Relaxed structures: MgY3N

Films of MgY3N with (10-10) faces were cut to different thicknesses. Each has the bulk's composition, and bare surfaces. Indices refer to the conventional cell of the ordered crystal (R-3c). On the cubic axes of the simpler crystal in which Mg and Y aren't told apart, (10-10) is of the type {211}. The in-plane lattice was held at the bulk's, and all atoms relaxed.

MgY3N (R-3c), relaxed in PBEsol:
{"group": "R-3c", "cell": {"a": 6.814, "c": 16.704}, "sites": [["Mg", "6a", 0, 0, 0.25], ["N", "6b", 0, 0, 0], ["Y", "18e", 0, 0.4829, 0.25]]}

MgY3N (R-3c), relaxed in r2SCAN+D3(BJ):
{"group": "R-3c", "cell": {"a": 6.857, "c": 16.834}, "sites": [["Mg", "6a", 0, 0, 0.25], ["N", "6b", 0, 0, 0], ["Y", "18e", 0, 0.4782, 0.25]]}

The (10-10) surface of MgY3N (R-3c), 3.9 Å film, relaxed in r2SCAN:
20
Lattice="16.9138 0 0 0 6.8916 0 0 0 16.7313" pbc="T T F"
Y 2.116 2.578 6.584
Y 10.573 4.313 6.584
Y 7.208 0.819 7.417
Y 15.665 6.073 7.417
Mg 15.692 2.694 7.596
Mg 7.235 4.197 7.596
Y 12.395 0.879 7.764
Y 3.938 6.013 7.764
N 11.375 2.902 7.93
N 2.918 3.99 7.93
N 5.539 0.544 8.802
N 13.996 6.348 8.802
Y 4.519 2.567 8.968
Y 12.976 4.325 8.968
Mg 1.222 0.752 9.135
Mg 9.679 6.14 9.135
Y 9.705 2.627 9.315
Y 1.248 4.265 9.315
Y 14.798 0.868 10.147
Y 6.341 6.024 10.147

The (10-10) surface of MgY3N (R-3c), 3.9 Å film, relaxed in PBEsol:
20
Lattice="16.704 0 0 0 6.8136 0 0 0 16.7313" pbc="T T F"
Y 2.11 2.571 6.599
Y 10.462 4.243 6.599
Y 7.146 0.826 7.415
Y 15.498 5.988 7.415
Mg 15.491 2.642 7.615
Mg 7.139 4.172 7.615
Y 12.231 0.834 7.751
Y 3.879 5.98 7.751
N 11.228 2.832 7.945
N 2.876 3.982 7.945
N 5.476 0.575 8.787
N 13.828 6.239 8.787
Y 4.473 2.573 8.98
Y 12.825 4.241 8.98
Mg 1.213 0.765 9.116
Mg 9.565 6.049 9.116
Y 9.558 2.581 9.316
Y 1.206 4.233 9.316
Y 14.594 0.836 10.133
Y 6.242 5.977 10.133

The (10-10) surface of MgY3N (R-3c), 3.9 Å film, relaxed in r2SCAN+D3(BJ):
20
Lattice="16.8361 0 0 0 6.8561 0 0 0 16.7313" pbc="T T F"
Y 2.096 2.552 6.587
Y 10.514 4.304 6.587
Y 7.193 0.805 7.408
Y 15.611 6.051 7.408
Mg 15.608 2.69 7.58
Mg 7.19 4.167 7.58
Y 12.336 0.885 7.756
Y 3.918 5.971 7.756
N 11.314 2.9 7.94
N 2.896 3.956 7.94
N 5.522 0.528 8.791
N 13.94 6.328 8.791
Y 4.5 2.543 8.975
Y 12.918 4.313 8.975
Mg 1.228 0.739 9.151
Mg 9.646 6.118 9.151
Y 9.643 2.623 9.323
Y 1.225 4.233 9.323
Y 14.74 0.876 10.144
Y 6.322 5.98 10.144

The (10-10) surface of MgY3N (R-3c), 5.9 Å film, relaxed in r2SCAN:
30
Lattice="16.9138 0 0 0 6.8916 0 0 0 18.6982" pbc="T T F"
Y 2.03 2.22 6.471
Y 10.487 4.672 6.471
Mg 15.627 3.178 7.062
Mg 7.17 3.714 7.062
Y 7.165 0.231 7.662
N 11.412 3.262 7.67
N 2.955 3.629 7.67
Y 15.621 6.661 7.662
Y 12.534 1.323 7.788
Y 4.077 5.569 7.788
Y 4.532 2.189 8.68
Y 12.989 4.703 8.68
N 5.638 0 9.349
N 14.095 0 9.349
Mg 1.409 0.526 9.349
Y 9.866 2.839 9.349
Y 1.409 4.052 9.349
Mg 9.866 6.366 9.349
Y 15.201 2.189 10.018
Y 6.744 4.703 10.018
Y 7.199 1.323 10.91
Y 15.656 5.569 10.91
Y 12.568 0.231 11.036
N 8.321 3.262 11.028
N 16.778 3.629 11.028
Y 4.111 6.661 11.036
Mg 4.105 3.178 11.636
Mg 12.562 3.714 11.636
Y 0.789 2.22 12.227
Y 9.246 4.672 12.227

The (10-10) surface of MgY3N (R-3c), 5.9 Å film, relaxed in PBEsol:
30
Lattice="16.704 0 0 0 6.8136 0 0 0 18.6982" pbc="T T F"
Y 2.025 2.178 6.497
Y 10.377 4.636 6.497
Mg 15.454 3.139 7.106
Mg 7.102 3.675 7.106
Y 7.105 0.221 7.68
N 11.271 3.211 7.681
N 2.919 3.602 7.681
Y 15.457 6.593 7.68
Y 12.391 1.281 7.815
Y 4.039 5.533 7.815
Y 4.508 2.173 8.673
Y 12.86 4.64 8.673
N 5.568 0 9.349
N 13.92 0 9.349
Mg 1.392 0.564 9.349
Y 9.744 2.793 9.349
Y 1.392 4.021 9.349
Mg 9.744 6.25 9.349
Y 14.98 2.173 10.025
Y 6.628 4.64 10.025
Y 7.097 1.281 10.884
Y 15.449 5.533 10.884
Y 12.383 0.221 11.019
N 8.217 3.211 11.018
N 16.569 3.602 11.018
Y 4.031 6.593 11.019
Mg 4.034 3.139 11.592
Mg 12.386 3.675 11.592
Y 0.759 2.178 12.201
Y 9.111 4.636 12.201

The (10-10) surface of MgY3N (R-3c), 5.9 Å film, relaxed in r2SCAN+D3(BJ):
30
Lattice="16.8361 0 0 0 6.8561 0 0 0 18.6982" pbc="T T F"
Y 2.019 2.203 6.467
Y 10.437 4.653 6.467
Mg 15.556 3.16 7.064
Mg 7.138 3.696 7.064
Y 7.143 0.233 7.661
N 11.357 3.244 7.667
N 2.939 3.612 7.667
Y 15.561 6.623 7.661
Y 12.476 1.306 7.783
Y 4.058 5.55 7.783
Y 4.513 2.178 8.681
Y 12.931 4.678 8.681
N 5.612 0 9.349
N 14.03 0 9.349
Mg 1.403 0.531 9.349
Y 9.821 2.822 9.349
Y 1.403 4.034 9.349
Mg 9.821 6.325 9.349
Y 15.13 2.178 10.018
Y 6.711 4.678 10.018
Y 7.166 1.306 10.915
Y 15.584 5.55 10.915
Y 12.499 0.233 11.038
N 8.285 3.244 11.031
N 16.703 3.612 11.031
Y 4.081 6.623 11.038
Mg 4.086 3.16 11.634
Mg 12.504 3.696 11.634
Y 0.787 2.203 12.231
Y 9.205 4.653 12.231

The (10-10) surface of MgY3N (R-3c), 7.9 Å film, relaxed in r2SCAN:
40
Lattice="16.9138 0 0 0 6.8916 0 0 0 20.6651" pbc="T T F"
Y 1.981 2.154 6.48
Y 10.438 4.737 6.48
Mg 15.597 3.341 7.116
Mg 7.14 3.551 7.116
Y 7.149 0.139 7.507
Y 15.605 6.753 7.507
N 11.394 3.405 7.741
N 2.937 3.487 7.741
Y 12.546 1.472 7.85
Y 4.089 5.419 7.85
Y 4.513 2.006 8.637
Y 12.969 4.886 8.637
Mg 1.496 0.239 9.149
Mg 9.953 6.653 9.149
N 14.183 0.07 9.24
N 5.726 6.822 9.24
Y 9.891 3.083 9.454
Y 1.435 3.809 9.454
Y 15.342 2.121 9.964
Y 6.885 4.771 9.964
Y 7.21 1.325 10.701
Y 15.667 5.566 10.701
Y 12.66 0.363 11.211
Y 4.203 6.529 11.211
N 8.369 3.376 11.425
N 16.826 3.516 11.425
Mg 4.142 3.207 11.516
Mg 12.599 3.684 11.516
Y 1.125 1.44 12.028
Y 9.582 5.451 12.028
Y 10.006 1.973 12.815
Y 1.549 4.918 12.815
N 11.158 0.041 12.924
N 2.701 6.851 12.924
Y 15.403 3.307 13.158
Y 6.946 3.585 13.158
Mg 6.955 0.105 13.549
Mg 15.412 6.786 13.549
Y 3.657 1.292 14.185
Y 12.114 5.6 14.185

The (10-10) surface of MgY3N (R-3c), 7.9 Å film, relaxed in PBEsol:
40
Lattice="16.704 0 0 0 6.8136 0 0 0 20.6651" pbc="T T F"
Y 1.981 2.113 6.506
Y 10.333 4.7 6.506
Mg 15.434 3.317 7.154
Mg 7.082 3.497 7.154
Y 7.091 0.106 7.537
Y 15.443 6.708 7.537
N 2.915 3.444 7.763
N 11.267 3.37 7.763
Y 12.409 1.444 7.874
Y 4.057 5.369 7.874
Y 4.489 1.978 8.645
Y 12.841 4.835 8.645
N 14.002 0.088 9.244
Mg 1.499 0.258 9.175
Mg 9.851 6.555 9.175
N 5.65 6.726 9.244
Y 9.77 3.05 9.473
Y 1.418 3.764 9.473
Y 15.133 2.131 9.977
Y 6.781 4.682 9.977
Y 7.139 1.276 10.688
Y 15.491 5.538 10.688
Y 12.502 0.357 11.192
Y 4.15 6.456 11.192
N 8.27 3.319 11.422
N 16.622 3.495 11.422
Mg 4.069 3.148 11.49
Mg 12.421 3.665 11.49
Y 1.079 1.428 12.02
Y 9.431 5.385 12.02
Y 9.863 1.962 12.791
Y 1.511 4.851 12.791
N 11.005 0.037 12.902
N 2.653 6.776 12.902
Y 15.181 3.301 13.128
Y 6.829 3.513 13.128
Mg 6.838 0.09 13.511
Mg 15.19 6.724 13.511
Y 3.587 1.293 14.159
Y 11.939 5.52 14.159

The (10-10) surface of MgY3N (R-3c), 7.9 Å film, relaxed in r2SCAN+D3(BJ):
40
Lattice="16.8361 0 0 0 6.8561 0 0 0 20.6651" pbc="T T F"
Y 1.976 2.138 6.478
Y 10.394 4.718 6.478
Mg 15.53 3.317 7.112
Mg 7.112 3.539 7.112
Y 7.133 0.145 7.511
Y 15.551 6.711 7.511
N 11.34 3.383 7.741
N 2.922 3.473 7.741
Y 12.49 1.452 7.845
Y 4.072 5.404 7.845
Y 4.497 2 8.641
Y 12.915 4.856 8.641
N 14.12 0.071 9.24
Mg 1.495 0.246 9.155
Mg 9.913 6.61 9.155
N 5.702 6.786 9.24
Y 9.845 3.06 9.453
Y 1.427 3.796 9.453
Y 15.271 2.116 9.96
Y 6.853 4.74 9.96
Y 7.177 1.312 10.706
Y 15.595 5.544 10.706
Y 12.603 0.368 11.212
Y 4.185 6.488 11.212
N 8.329 3.357 11.425
N 16.747 3.499 11.425
Mg 4.117 3.182 11.51
Mg 12.535 3.674 11.51
Y 1.115 1.428 12.025
Y 9.533 5.428 12.025
Y 9.958 1.976 12.82
Y 1.54 4.88 12.82
N 11.108 0.045 12.925
N 2.69 6.811 12.925
Y 15.315 3.283 13.154
Y 6.897 3.573 13.154
Mg 6.918 0.111 13.553
Mg 15.336 6.745 13.553
Y 3.636 1.29 14.187
Y 12.055 5.566 14.187
